Relaxed structures: LiSrSb

In LiSrSb, one Sb atom in 8 was replaced by Si, Se or Te. All runs used one cell of 24 atoms, in which the atoms and the lattice relaxed.

LiSrSb (Pnma), relaxed in r2SCAN (VASP):
{"group": "Pnma", "cell": {"a": 8.071, "b": 4.83, "c": 8.499}, "sites": [["Li", "4c", 0.1574, 0.25, 0.926], ["Sb", "4c", 0.2237, 0.75, 0.094], ["Sr", "4c", 0.0039, 0.25, 0.2927]]}

Si substituting for Sb in LiSrSb (Pnma), 1 in 8, relaxed in r2SCAN (VASP):
24
Lattice="-8.0005 4.8263 -0.0134 8.0005 4.8263 0.0134 -0.0142 -4.8263 -8.4382" pbc="T T T"
Li 1.24 -3.62 -7.775
Li 1.27 1.207 -7.81
Si -1.796 1.207 -7.657
Sb 6.212 1.207 -7.657
Sr 4.013 -1.254 -6.683
Sr -3.987 -1.159 -6.697
Sr -0.059 -1.155 -6.018
Sr -0.059 3.569 -6.018
Sb -5.804 1.207 -5.016
Sb 2.216 1.207 -5.015
Li -2.653 1.207 -4.935
Li 5.249 1.207 -4.853
Li -5.29 3.628 -3.597
Li 2.71 3.612 -3.584
Sb -2.231 3.619 -3.439
Sb 5.77 3.62 -3.425
Sr 0.01 1.207 -2.431
Sr -0.002 6.033 -2.441
Sr 4.024 6.033 -1.77
Sr -3.927 6.033 -1.695
Sb -6.224 3.614 -0.785
Sb 1.777 3.626 -0.771
Li -1.316 3.703 -0.594
Li -1.316 8.363 -0.594

Si substituting for Sb in LiSrSb (Pnma), 1 in 8, relaxed in LDA (VASP):
24
Lattice="-7.7945 4.7309 -0.0113 7.7945 4.7309 0.0113 -0.0119 -4.7309 -8.202" pbc="T T T"
Li 1.219 1.183 -7.579
Li 1.236 -3.548 -7.548
Sb 6.069 1.183 -7.45
Si -1.729 1.183 -7.445
Sr 3.926 -1.232 -6.493
Sr -3.869 -1.134 -6.504
Sr -0.043 -1.136 -5.854
Sr -0.043 3.501 -5.854
Sb -5.64 1.183 -4.865
Sb 2.18 1.183 -4.876
Li -2.557 1.183 -4.806
Li 5.141 1.183 -4.732
Li 2.627 3.53 -3.467
Li -5.167 3.566 -3.478
Sb -2.188 3.547 -3.344
Sb 5.606 3.549 -3.333
Sr -0.001 1.183 -2.364
Sr -0.018 5.914 -2.364
Sr 3.901 5.914 -1.725
Sr -3.837 5.914 -1.646
Sb -6.082 3.543 -0.758
Sb 1.713 3.554 -0.747
Li -1.295 3.627 -0.595
Li -1.295 8.2 -0.595

Se substituting for Sb in LiSrSb (Pnma), 1 in 8, relaxed in r2SCAN (VASP):
24
Lattice="-8.0027 4.8033 0.0096 8.0027 4.8033 -0.0096 0.0101 -4.8033 -8.4665" pbc="T T T"
Li 1.259 -3.602 -7.83
Li 1.588 1.201 -7.825
Se -1.926 1.201 -7.673
Sb 6.204 1.201 -7.686
Sr -4.021 -1.187 -6.676
Sr 3.981 -1.215 -6.686
Sr -0.022 -1.175 -6.029
Sr -0.022 3.576 -6.029
Sb -5.781 1.201 -5.041
Sb 2.186 1.201 -5.024
Li 5.298 1.201 -4.881
Li -2.747 1.201 -4.835
Li -5.285 3.603 -3.593
Li 2.717 3.602 -3.602
Sb 5.803 3.589 -3.455
Sb -2.2 3.616 -3.445
Sr 0.02 1.201 -2.452
Sr 0.079 6.004 -2.526
Sr 4.049 6.004 -1.784
Sr -3.984 6.004 -1.743
Sb -6.229 3.586 -0.756
Sb 1.774 3.619 -0.766
Li -1.31 3.648 -0.631
Li -1.31 8.361 -0.631

Se substituting for Sb in LiSrSb (Pnma), 1 in 8, relaxed in LDA (VASP):
24
Lattice="-7.7844 4.7107 0.0066 7.7844 4.7107 -0.0066 0.007 -4.7107 -8.2312" pbc="T T T"
Li 1.244 -3.533 -7.589
Li 1.501 1.178 -7.589
Se -1.839 1.178 -7.463
Sb 6.045 1.178 -7.48
Sr -3.898 -1.163 -6.485
Sr 3.886 -1.192 -6.491
Sr -0.014 -1.151 -5.872
Sr -0.014 3.506 -5.872
Sb -5.616 1.178 -4.895
Sb 2.139 1.178 -4.873
Li 5.167 1.178 -4.761
Li -2.627 1.178 -4.74
Li -5.171 3.535 -3.479
Li 2.614 3.531 -3.485
Sb -2.152 3.546 -3.357
Sb 5.632 3.52 -3.363
Sr 0.007 1.178 -2.368
Sr 0.055 5.888 -2.438
Sr -3.882 5.888 -1.703
Sr 3.923 5.888 -1.749
Sb -6.066 3.519 -0.735
Sb 1.718 3.547 -0.742
Li -1.285 3.581 -0.623
Li -1.285 8.196 -0.623

Te substituting for Sb in LiSrSb (Pnma), 1 in 8, relaxed in r2SCAN (VASP):
24
Lattice="-8.0228 4.8435 0.0118 8.0228 4.8435 -0.0118 0.0124 -4.8435 -8.5045" pbc="T T T"
Li 1.301 -3.633 -7.874
Li 1.459 1.211 -7.852
Te -1.831 1.211 -7.723
Sb 6.224 1.211 -7.715
Sr -4.054 -1.245 -6.691
Sr 3.968 -1.177 -6.703
Sr -0.002 -1.242 -6.022
Sr -0.002 3.663 -6.022
Sb -5.783 1.211 -5.046
Sb 2.188 1.211 -5.043
Li 5.326 1.211 -4.911
Li -2.782 1.211 -4.822
Li -5.309 3.623 -3.594
Li 2.714 3.642 -3.606
Sb -2.206 3.64 -3.463
Sb 5.816 3.625 -3.475
Sr 0.028 1.211 -2.494
Sr 0.062 6.054 -2.514
Sr -4.025 6.054 -1.825
Sr 4.047 6.054 -1.772
Sb -6.236 3.625 -0.765
Sb 1.787 3.641 -0.777
Li -1.271 3.581 -0.673
Li -1.271 8.527 -0.673

Te substituting for Sb in LiSrSb (Pnma), 1 in 8, relaxed in LDA (VASP):
24
Lattice="-7.8079 4.7473 0.0081 7.8079 4.7473 -0.0081 0.0085 -4.7473 -8.2762" pbc="T T T"
Li 1.274 -3.561 -7.65
Li 1.406 1.187 -7.629
Te -1.768 1.187 -7.517
Sb 6.067 1.187 -7.512
Sr -3.933 -1.217 -6.508
Sr 3.875 -1.156 -6.517
Sr 0.007 -1.214 -5.871
Sr 0.007 3.588 -5.871
Sb -5.62 1.187 -4.911
Sb 2.14 1.187 -4.899
Li 5.198 1.187 -4.78
Li -2.679 1.187 -4.715
Li -5.181 3.548 -3.493
Li 2.627 3.573 -3.501
Sb -2.159 3.568 -3.374
Sb 5.648 3.553 -3.382
Sr 0.013 1.187 -2.411
Sr 0.047 5.934 -2.436
Sr -3.93 5.934 -1.778
Sr 3.925 5.934 -1.735
Sb 1.73 3.568 -0.753
Li -1.256 3.522 -0.663
Sb -6.078 3.553 -0.745
Li -1.256 8.347 -0.663
